Relaxed structures: SrTiO3

In SrTiO3, a fraction x of the Sr atoms was replaced by Ba. Every composition used one cell of 10 atoms with 2 of these sites, and the atoms and the lattice relaxed.

SrTiO3 (Pm-3m), relaxed in LDA (VASP):
{"group": "Pm-3m", "cell": {"a": 3.862}, "sites": [["O", "3c", 0, 0.5, 0.5], ["Sr", "1a", 0, 0, 0], ["Ti", "1b", 0.5, 0.5, 0.5]]}

SrTiO3 (Pm-3m), relaxed in AM05 (Quantum ESPRESSO):
{"group": "Pm-3m", "cell": {"a": 3.9}, "sites": [["O", "3c", 0, 0.5, 0.5], ["Sr", "1a", 0, 0, 0], ["Ti", "1b", 0.5, 0.5, 0.5]]}

BaSrTi2O6 (Fm-3m), unstable to distortion according to a learned potential, relaxed in LDA (VASP):
{"group": "Fm-3m", "cell": {"a": 7.805}, "sites": [["Ba", "4a", 0, 0, 0], ["O", "24d", 0, 0.25, 0.25], ["Sr", "4b", 0, 0, 0.5], ["Ti", "8c", 0.25, 0.25, 0.25]]}

BaSrTi2O6 (Fm-3m), unstable to distortion according to a learned potential, relaxed in AM05 (Quantum ESPRESSO):
{"group": "Fm-3m", "cell": {"a": 7.891}, "sites": [["Ba", "4a", 0, 0, 0], ["O", "24d", 0, 0.25, 0.25], ["Sr", "4b", 0, 0, 0.5], ["Ti", "8c", 0.25, 0.25, 0.25]]}

BaSrTi2O6 (Fm-3m), unstable to distortion according to a learned potential, relaxed in PBE (CP2K):
{"group": "Fm-3m", "cell": {"a": 7.993}, "sites": [["Ba", "4a", 0, 0, 0], ["O", "24d", 0, 0.25, 0.25], ["Sr", "4b", 0, 0, 0.5], ["Ti", "8c", 0.25, 0.25, 0.25]]}

BaTiO3 (Pm-3m), relaxed in AM05 (Quantum ESPRESSO):
{"group": "Pm-3m", "cell": {"a": 3.986}, "sites": [["Ba", "1a", 0, 0, 0], ["O", "3c", 0, 0.5, 0.5], ["Ti", "1b", 0.5, 0.5, 0.5]]}

BaTiO3 (Pm-3m), relaxed in PBE (CP2K):
{"group": "Pm-3m", "cell": {"a": 4.041}, "sites": [["Ba", "1a", 0, 0, 0], ["O", "3c", 0, 0.5, 0.5], ["Ti", "1b", 0.5, 0.5, 0.5]]}
